Relaxed structures: Mo4SSeTe6

In Mo4SSeTe6, every Mo atom was replaced by Ti or Sn. Each began in the structure of Mo4SSeTe6, and the atoms and the lattice relaxed within its symmetry.

Sn4SSeTe6 (Pm), unstable to distortion according to a learned potential, relaxed in rev-vdW-DF2 (VASP):
{"group": "Pm", "cell": {"a": 7.191, "b": 4.147, "c": 12.59, "beta": 92.1}, "sites": [["S", "1a", 0.0316, 0, 0.8767], ["Se", "1b", 0.5283, 0.5, 0.8871], ["Sn", "1a", 0.3481, 0, 0.7685], ["Sn", "1a", 0.9788, 0, 0.2411], ["Sn", "1b", 0.4806, 0.5, 0.2405], ["Sn", "1b", 0.8632, 0.5, 0.7702], ["Te", "1a", 0.043, 0, 0.5844], ["Te", "1a", 0.2862, 0, 0.4195], ["Te", "1a", 0.3048, 0, 0.1032], ["Te", "1b", 0.5444, 0.5, 0.5868], ["Te", "1b", 0.786, 0.5, 0.4208], ["Te", "1b", 0.805, 0.5, 0.1013]]}

Sn4SSeTe6 (Pm), held on the lattice of Mo4SSeTe6, relaxed in rev-vdW-DF2 (VASP):
{"group": "Pm", "cell": {"a": 5.989, "b": 3.456, "c": 13.736, "beta": 90.01}, "sites": [["S", "1a", 0.0218, 0, 0.1139], ["Se", "1b", 0.5048, 0.5, 0.0801], ["Sn", "1a", 0.3619, 0, 0.2281], ["Sn", "1a", 0.9683, 0, 0.7524], ["Sn", "1b", 0.5239, 0.5, 0.7641], ["Sn", "1b", 0.8282, 0.5, 0.2247], ["Te", "1a", 0.0179, 0, 0.3903], ["Te", "1a", 0.2896, 0, 0.915], ["Te", "1a", 0.321, 0, 0.6042], ["Te", "1b", 0.4862, 0.5, 0.4172], ["Te", "1b", 0.8327, 0.5, 0.5668], ["Te", "1b", 0.8438, 0.5, 0.9432]]}
